Relaxed structures: SnGeSi14

In SnGeSi14, every Sn atom was replaced by C or Pb. Each began in the structure of SnGeSi14, and the atoms and the lattice relaxed within its symmetry.

PbGeSi14 (P-4m2), relaxed in PBEsol (VASP):
{"group": "P-4m2", "cell": {"a": 7.822, "c": 5.522}, "sites": [["Ge", "1a", 0, 0, 0], ["Pb", "1b", 0.5, 0.5, 0], ["Si", "2g", 0, 0.5, 0.9986], ["Si", "4i", 0.2448, 0.2448, 0.5], ["Si", "4j", 0, 0.2497, 0.2469], ["Si", "4k", 0.2317, 0.5, 0.728]]}
